Relaxed structures: Cd2SeS

Biaxial strain was applied to Cd2SeS in the (001) plane. Positive strain is tensile. The atoms and the rest of the lattice relaxed, so that the only stress is the imposed one.

Cd2SeS (Pmn21), relaxed in PBE (VASP):
{"group": "Pmn2_1", "cell": {"a": 4.288, "b": 8.589, "c": 6.057}, "sites": [["Cd", "2a", 0, 0.3826, 0.9886], ["Cd", "2a", 0, 0.8669, 0.012], ["S", "2a", 0, 0.6194, 0.2504], ["Se", "2a", 0, 0.1299, 0.249]]}

Cd2SeS (Pmn21), relaxed in revPBE (SIESTA):
{"group": "Pmn2_1", "cell": {"a": 4.308, "b": 8.634, "c": 6.084}, "sites": [["Cd", "2a", 0, 0.3842, 0.9876], ["Cd", "2a", 0, 0.8665, 0.0132], ["S", "2a", 0, 0.6195, 0.2505], ["Se", "2a", 0, 0.1307, 0.2487]]}

Cd2SeS (Pmn21), +0.5% biaxial strain in the (001) plane, relaxed in PBE (VASP):
{"group": "Pmn2_1", "cell": {"a": 4.309, "b": 8.632, "c": 6.014}, "sites": [["Cd", "2a", 0, 0.3826, 0.9887], ["Cd", "2a", 0, 0.8669, 0.0119], ["S", "2a", 0, 0.6195, 0.2505], ["Se", "2a", 0, 0.1297, 0.2489]]}

Cd2SeS (Pmn21), +0.5% biaxial strain in the (001) plane, relaxed in r2SCAN (VASP):
{"group": "Pmn2_1", "cell": {"a": 4.274, "b": 8.559, "c": 5.958}, "sites": [["Cd", "2a", 0, 0.3826, 0.9886], ["Cd", "2a", 0, 0.8672, 0.0119], ["S", "2a", 0, 0.6196, 0.2507], ["Se", "2a", 0, 0.1299, 0.2489]]}

Cd2SeS (Pmn21), +0.5% biaxial strain in the (001) plane, relaxed in revPBE (SIESTA):
{"group": "Pmn2_1", "cell": {"a": 4.329, "b": 8.678, "c": 6.039}, "sites": [["Cd", "2a", 0, 0.3841, 0.9877], ["Cd", "2a", 0, 0.8662, 0.013], ["S", "2a", 0, 0.6194, 0.2507], ["Se", "2a", 0, 0.1304, 0.2485]]}

Cd2SeS (Pmn21), +1% biaxial strain in the (001) plane, relaxed in PBE (VASP):
{"group": "Pmn2_1", "cell": {"a": 4.331, "b": 8.675, "c": 5.971}, "sites": [["Cd", "2a", 0, 0.3826, 0.9888], ["Cd", "2a", 0, 0.8668, 0.0118], ["S", "2a", 0, 0.6196, 0.2506], ["Se", "2a", 0, 0.1296, 0.2488]]}

Cd2SeS (Pmn21), +1% biaxial strain in the (001) plane, relaxed in r2SCAN (VASP):
{"group": "Pmn2_1", "cell": {"a": 4.295, "b": 8.601, "c": 5.913}, "sites": [["Cd", "2a", 0, 0.3826, 0.9885], ["Cd", "2a", 0, 0.8671, 0.012], ["S", "2a", 0, 0.6196, 0.2507], ["Se", "2a", 0, 0.1298, 0.2488]]}

Cd2SeS (Pmn21), +1% biaxial strain in the (001) plane, relaxed in revPBE (SIESTA):
{"group": "Pmn2_1", "cell": {"a": 4.351, "b": 8.721, "c": 5.994}, "sites": [["Cd", "2a", 0, 0.384, 0.9879], ["Cd", "2a", 0, 0.8659, 0.0129], ["S", "2a", 0, 0.6194, 0.2509], ["Se", "2a", 0, 0.1302, 0.2483]]}

Cd2SeS (Pmn21), +1.5% biaxial strain in the (001) plane, relaxed in PBE (VASP):
{"group": "Pmn2_1", "cell": {"a": 4.352, "b": 8.718, "c": 5.928}, "sites": [["Cd", "2a", 0, 0.3826, 0.989], ["Cd", "2a", 0, 0.8667, 0.0116], ["S", "2a", 0, 0.6197, 0.2508], ["Se", "2a", 0, 0.1295, 0.2487]]}

Cd2SeS (Pmn21), +1.5% biaxial strain in the (001) plane, relaxed in r2SCAN (VASP):
{"group": "Pmn2_1", "cell": {"a": 4.317, "b": 8.644, "c": 5.867}, "sites": [["Cd", "2a", 0, 0.3826, 0.9885], ["Cd", "2a", 0, 0.8671, 0.012], ["S", "2a", 0, 0.6197, 0.2508], ["Se", "2a", 0, 0.1298, 0.2487]]}

Cd2SeS (Pmn21), +1.5% biaxial strain in the (001) plane, relaxed in revPBE (SIESTA):
{"group": "Pmn2_1", "cell": {"a": 4.372, "b": 8.764, "c": 5.947}, "sites": [["Cd", "2a", 0, 0.384, 0.988], ["Cd", "2a", 0, 0.8658, 0.0128], ["S", "2a", 0, 0.6195, 0.251], ["Se", "2a", 0, 0.1301, 0.2482]]}

Cd2SeS (Pmn21), +1.5% biaxial strain in the (001) plane, other dimensions held, relaxed in PBE (VASP):
{"group": "Pmn2_1", "cell": {"a": 4.352, "b": 8.718, "c": 6.057}, "sites": [["Cd", "2a", 0, 0.3826, 0.9891], ["Cd", "2a", 0, 0.8669, 0.0115], ["S", "2a", 0, 0.6197, 0.2503], ["Se", "2a", 0, 0.1296, 0.2491]]}

Cd2SeS (Pmn21), +1.5% biaxial strain in the (001) plane, other dimensions held, relaxed in r2SCAN (VASP):
{"group": "Pmn2_1", "cell": {"a": 4.317, "b": 8.644, "c": 6.003}, "sites": [["Cd", "2a", 0, 0.3826, 0.9891], ["Cd", "2a", 0, 0.8671, 0.0114], ["S", "2a", 0, 0.6198, 0.2506], ["Se", "2a", 0, 0.1297, 0.2489]]}

Cd2SeS (Pmn21), +1.5% biaxial strain in the (001) plane, other dimensions held, relaxed in revPBE (SIESTA):
{"group": "Pmn2_1", "cell": {"a": 4.372, "b": 8.764, "c": 6.084}, "sites": [["Cd", "2a", 0, 0.3841, 0.9884], ["Cd", "2a", 0, 0.8658, 0.0124], ["S", "2a", 0, 0.6196, 0.2506], ["Se", "2a", 0, 0.1301, 0.2485]]}
